Relaxed structures: Sr4YSe5

In Sr4YSe5, one Se atom in 15 (next to 4 Sr and 2 Y) was replaced by S or Te. All runs used one cell of 30 atoms, in which the atoms and the lattice relaxed.

Sr4YSe5 (I4/m), relaxed in r2SCAN (our DFT code):
{"group": "I4/m", "cell": {"a": 9.714, "c": 6.147}, "sites": [["Se", "2b", 0, 0, 0.5], ["Se", "8h", 0.0956, 0.7134, 0], ["Sr", "8h", 0.0965, 0.6999, 0.5], ["Y", "2a", 0, 0, 0]]}

Sr4YSe5 (I4/m), relaxed in PBEsol (our DFT code):
{"group": "I4/m", "cell": {"a": 9.59, "c": 6.067}, "sites": [["Se", "2b", 0, 0, 0.5], ["Se", "8h", 0.096, 0.7135, 0], ["Sr", "8h", 0.0963, 0.6996, 0.5], ["Y", "2a", 0, 0, 0]]}

Sr4YSe5 (I4/m), relaxed in r2SCAN+rVV10+SOC (our DFT code):
{"group": "I4/m", "cell": {"a": 9.666, "c": 6.117}, "sites": [["Se", "2b", 0, 0, 0.5], ["Se", "8h", 0.0959, 0.7132, 0], ["Sr", "8h", 0.0963, 0.6997, 0.5], ["Y", "2a", 0, 0, 0]]}

Sr4YSe5 (I4/m), relaxed in HSE06 (our DFT code):
{"group": "I4/m", "cell": {"a": 9.701, "c": 6.137}, "sites": [["Se", "2b", 0, 0, 0.5], ["Se", "8h", 0.0954, 0.286, 0], ["Sr", "8h", 0.0965, 0.3001, 0.5], ["Y", "2a", 0, 0, 0]]}

Sr4YSe5 (I4/m), relaxed in rev-vdW-DF2 (CP2K):
{"group": "I4/m", "cell": {"a": 9.718, "c": 6.146}, "sites": [["Se", "2b", 0, 0, 0.5], ["Se", "8h", 0.0962, 0.2869, 0], ["Sr", "8h", 0.0961, 0.2999, 0.5], ["Y", "2a", 0, 0, 0]]}

S substituting for Se (next to 4 Sr and 2 Y) in Sr4YSe5 (I4/m), 1 in 15, relaxed in r2SCAN (our DFT code):
{"group": "I4/m", "cell": {"a": 9.69, "c": 18.406}, "sites": [["S", "2b", 0, 0, 0.5], ["Se", "4e", 0, 0, 0.1667], ["Se", "8h", 0.0943, 0.7125, 0], ["Se", "16i", 0.0956, 0.7138, 0.3336], ["Sr", "8h", 0.0952, 0.705, 0.5], ["Sr", "16i", 0.0959, 0.7001, 0.1666], ["Y", "2a", 0, 0, 0], ["Y", "4e", 0, 0, 0.3381]]}

S substituting for Se (next to 4 Sr and 2 Y) in Sr4YSe5 (I4/m), 1 in 15, relaxed in PBEsol (our DFT code):
{"group": "I4/m", "cell": {"a": 9.566, "c": 18.166}, "sites": [["S", "2b", 0, 0, 0.5], ["Se", "4e", 0, 0, 0.167], ["Se", "8h", 0.0944, 0.7125, 0], ["Se", "16i", 0.096, 0.7138, 0.3336], ["Sr", "8h", 0.0951, 0.705, 0.5], ["Sr", "16i", 0.0957, 0.6997, 0.1666], ["Y", "2a", 0, 0, 0], ["Y", "4e", 0, 0, 0.3379]]}

S substituting for Se (next to 4 Sr and 2 Y) in Sr4YSe5 (I4/m), 1 in 15, relaxed in HSE06 (our DFT code):
{"group": "I4/m", "cell": {"a": 9.676, "c": 18.377}, "sites": [["S", "2b", 0, 0, 0.5], ["Se", "4e", 0, 0, 0.1666], ["Se", "8h", 0.094, 0.7131, 0], ["Se", "16i", 0.0954, 0.7144, 0.3336], ["Sr", "8h", 0.0952, 0.7051, 0.5], ["Sr", "16i", 0.0958, 0.7001, 0.1666], ["Y", "2a", 0, 0, 0], ["Y", "4e", 0, 0, 0.3382]]}

S substituting for Se (next to 4 Sr and 2 Y) in Sr4YSe5 (I4/m), 1 in 15, relaxed in rev-vdW-DF2 (CP2K):
{"group": "I4/m", "cell": {"a": 9.693, "c": 18.404}, "sites": [["S", "2b", 0, 0, 0.5], ["Se", "4e", 0, 0, 0.1667], ["Se", "8h", 0.0946, 0.7122, 0], ["Se", "16i", 0.0962, 0.7134, 0.3336], ["Sr", "8h", 0.0949, 0.7057, 0.5], ["Sr", "16i", 0.0955, 0.7003, 0.1666], ["Y", "2a", 0, 0, 0], ["Y", "4e", 0, 0, 0.3395]]}

Te substituting for Se (next to 4 Sr and 2 Y) in Sr4YSe5 (I4/m), 1 in 15, relaxed in r2SCAN (our DFT code):
{"group": "I4/m", "cell": {"a": 9.764, "c": 18.512}, "sites": [["Se", "4e", 0, 0, 0.1656], ["Se", "8h", 0.0983, 0.7153, 0], ["Se", "16i", 0.0955, 0.7127, 0.3328], ["Sr", "8h", 0.0989, 0.6906, 0.5], ["Sr", "16i", 0.0978, 0.6998, 0.1667], ["Te", "2b", 0, 0, 0.5], ["Y", "2a", 0, 0, 0], ["Y", "4e", 0, 0, 0.328]]}

Te substituting for Se (next to 4 Sr and 2 Y) in Sr4YSe5 (I4/m), 1 in 15, relaxed in PBEsol (our DFT code):
{"group": "I4/m", "cell": {"a": 9.636, "c": 18.269}, "sites": [["Se", "4e", 0, 0, 0.1654], ["Se", "8h", 0.0991, 0.7155, 0], ["Se", "16i", 0.0958, 0.7129, 0.3329], ["Sr", "8h", 0.0984, 0.6901, 0.5], ["Sr", "16i", 0.0975, 0.6995, 0.1667], ["Te", "2b", 0, 0, 0.5], ["Y", "2a", 0, 0, 0], ["Y", "4e", 0, 0, 0.3279]]}

Te substituting for Se (next to 4 Sr and 2 Y) in Sr4YSe5 (I4/m), 1 in 15, relaxed in r2SCAN+rVV10+SOC (our DFT code):
{"group": "I4/m", "cell": {"a": 9.714, "c": 18.421}, "sites": [["Se", "4e", 0, 0, 0.1655], ["Se", "8h", 0.0988, 0.7152, 0], ["Se", "16i", 0.0958, 0.7125, 0.3328], ["Sr", "8h", 0.0985, 0.6904, 0.5], ["Sr", "16i", 0.0976, 0.6996, 0.1667], ["Te", "2b", 0, 0, 0.5], ["Y", "2a", 0, 0, 0], ["Y", "4e", 0, 0, 0.328]]}

Te substituting for Se (next to 4 Sr and 2 Y) in Sr4YSe5 (I4/m), 1 in 15, relaxed in HSE06 (our DFT code):
{"group": "I4/m", "cell": {"a": 9.75, "c": 18.482}, "sites": [["Se", "4e", 0, 0, 0.1657], ["Se", "8h", 0.0981, 0.716, 0], ["Se", "16i", 0.0953, 0.7134, 0.3328], ["Sr", "8h", 0.0988, 0.6907, 0.5], ["Sr", "16i", 0.0978, 0.6998, 0.1667], ["Te", "2b", 0, 0, 0.5], ["Y", "2a", 0, 0, 0], ["Y", "4e", 0, 0, 0.328]]}

Te substituting for Se (next to 4 Sr and 2 Y) in Sr4YSe5 (I4/m), 1 in 15, relaxed in rev-vdW-DF2 (CP2K):
{"group": "I4/m", "cell": {"a": 9.763, "c": 18.502}, "sites": [["Se", "4e", 0, 0, 0.1655], ["Se", "8h", 0.0994, 0.7151, 0], ["Se", "16i", 0.0961, 0.7125, 0.3329], ["Sr", "8h", 0.0983, 0.6906, 0.5], ["Sr", "16i", 0.0973, 0.7, 0.1668], ["Te", "2b", 0, 0, 0.5], ["Y", "2a", 0, 0, 0], ["Y", "4e", 0, 0, 0.3281]]}
